Relaxed structures: Si

One point defect at a time was put into pure Si: Si vacancy; H interstitial; F interstitial. The perfect cell has 32 atoms. Its lattice was held, and the atoms relaxed.

A neutral Si vacancy in Si (Fd-3m), 32-atom cell, spin-polarized, relaxed in PBE (VASP):
{"group": "I-43m", "cell": {"a": 10.937}, "sites": [["Si", "6b", 0, 0, 0.5], ["Si", "8c", 0.1195, 0.1195, 0.8805], ["Si", "24g", 0.0001, 0.2477, 0.7523], ["Si", "24g", 0.1255, 0.3742, 0.6258]]}

A neutral F interstitial in Si (Fd-3m), 32-atom cell, relaxed in PBE (VASP):
33
Lattice="5.4686 -5.4686 5.4686 5.4686 5.4686 -5.4686 5.4686 5.4686 5.4686" pbc="T T T"
Si 5.507 5.394 -2.67
Si 4.112 4.07 -1.342
Si 5.495 2.734 -0.006
Si 8.224 5.493 -0.024
F 10.313 2.133 0.763
Si 4.114 1.396 1.331
Si 6.851 4.116 1.34
Si 9.598 6.848 1.333
Si 9.247 1.044 1.691
Si 5.494 0.058 2.67
Si 2.756 2.75 2.703
Si 5.485 5.486 2.702
Si 10.954 5.489 2.703
Si 8.259 8.227 2.673
Si 8.125 2.77 2.802
Si 4.096 -1.272 3.996
Si 6.929 6.827 3.999
Si 6.802 1.377 4.129
Si 12.319 1.386 4.08
Si 4.122 4.111 4.075
Si 9.59 4.114 4.079
Si 12.315 6.856 4.075
Si 5.833 -2.369 5.105
Si 8.28 0.076 5.434
Si 10.951 2.747 5.438
Si 13.621 5.416 5.414
Si 8.229 5.487 5.445
Si 5.467 2.76 5.464
Si 6.956 -1.248 6.825
Si 9.614 1.41 6.818
Si 6.852 4.115 6.808
Si 12.292 4.088 6.817
Si 8.222 2.75 8.171
